Crystal record: CuZrPO5 (C2/c)

This crystal was built from AgZrPO5 (C2/c) by replacing Ag by Cu.

We optimised the atoms and lattice with plane-wave r2SCAN in VASP, keeping the symmetry. We then ran the hybrid HSE06 (VASP) and local-orbital PBEsol+U (SIESTA; U = 4.5 eV on Cu 3d) on the result. For comparison we relaxed it with PBEsol (VASP).

Computing times, on virtual CPUs of a shared Intel Xeon server
Method | k-points | One run
r2SCAN (VASP) | 5×5×4 | not given
PBEsol (VASP) | 5×5×4 | not given
PBEsol+U (SIESTA) | 5×5×4 | 1.7 min on 4 CPUs
TM (VASP) | 5×5×4 | not given
mBJ (VASP) | 5×5×4 | not given
DD-RSH-CAM (VASP) | 3×3×2 | not given
HSE06 (VASP) | 3×3×2 | not given
One run is the wall time to compute the 16-atom cell from scratch, at fixed geometry with those k-points, plus any analysis of its bands, orbitals and charges, which differs between methods. One run of DD-RSH-CAM (VASP) leaves out the run for its permittivity.

A machine-learned potential finds that this structure, once disturbed, distorts and gains at least 26 meV per atom. The formation energy's elemental references include orthorhombic P.

Band gap (eV): r2SCAN gives 2.28, HSE06 gives 3.87, PBEsol gives 2.01, PBEsol+U gives 2.49
Formation energy (eV/atom): r2SCAN gives −2.573, PBEsol gives −2.390
Volume per atom (Å³): r2SCAN gives 13.11, PBEsol gives 13.06
Harmonic-mean electron mass (m_e): PBEsol gives 1.444

In r2SCAN the gap is nearly direct; the valence edge is mainly Cu d; the conduction edge is mainly Zr d. The hybrid DD-RSH-CAM in the program VASP disagrees on the band gap, giving 5.60 eV.

At 0 K, the machine-learned potential MACE-MPA-0 finds it unstable, with imaginary vibration at the zone centre (down to 128i cm⁻¹).

{"space_group": "C2/c (No. 15)", "abc_angstrom": [7.656, 8.066, 7.758], "angles": [90, 118.92, 90], "sites": [["O", "4e", 0, 0.3258, 0.25], ["O", "8f", 0.1679, 0.0031, 0.4011], ["O", "8f", 0.0795, 0.2249, 0.6491], ["P", "4e", 0, 0.1046, 0.75], ["Zr", "4d", 0.25, 0.75, 0], ["Cu", "4e", 0, 0.5565, 0.25]]}

Zr has 6 O at 2.05 to 2.13 Å; Cu has 3 O at 1.86 to 2.13 Å; P has 4 O at 1.52 to 1.54 Å.